Trigonal La2Co2Sn from first principles

La2Co2Sn was built from La2Co2Si (R-3m) by replacing Si by Ge, then replacing Ge by Sn.

Method
The DFT code relaxed the cell in r2SCAN, with the DFT code's soft PAW datasets, plane waves to 500 eV, Gaussian smearing of 0.1 eV. A copy was also relaxed with the hybrid HSE06, PBEsol and r2SCAN+rVV10.

Computing times, on virtual CPUs of a shared AMD EPYC server
Method | k-points | One run
r2SCAN | 10×10×10 | 1.8 min on 1 CPU
PBEsol | 10×10×10 | 70 s on 1 CPU
r2SCAN+rVV10 | 10×10×10 | 1.7 min on 1 CPU
HSE06 | 8×8×8 | 1.9 min on 8 CPUs
One run is the wall time to compute the 5-atom cell from scratch, at fixed geometry with those k-points, plus any analysis of its bands, orbitals and charges, which differs between methods.

The properties listed below are for a state with no moment on Co. HSE06 tends to make a metal's bands too wide and its moments too large, so a GGA is often nearer to measurement. The density of states is a broadened average over interpolated bands, and can be 20% or more from the value at the Fermi level itself.

Structure
The crystal is trigonal (R-3m). Its primitive cell in POSCAR format:
La2Co2Sn
1.0
-4.3407 0 0
2.1704 -3.7592 0
2.1704 1.2531 8.8685
Sn Co La
1 2 2
Direct
0 0 0
0.6215 0.3108 0.9323
0.3785 0.6892 0.0677
0.8286 0.4143 0.2429
0.1714 0.5857 0.7571

Properties
Property | r2SCAN | HSE06 | PBEsol | r2SCAN+rVV10
Formation energy (eV/atom) | −0.068 | 0.030 | −0.162 | −0.047
Volume per atom (Å³) | 28.94 | 29.03 | 27.61 | 27.97
Density of states at E_F (states/eV per atom) | 0.97 | 0.62 | 1.07 | 1.07

It has no band gap in r2SCAN, and the states at the Fermi level are mainly La d and Co d. It has none in HSE06 either. The machine-learned potential SevenNet-0 has no result, as it relaxes the parent to another structure.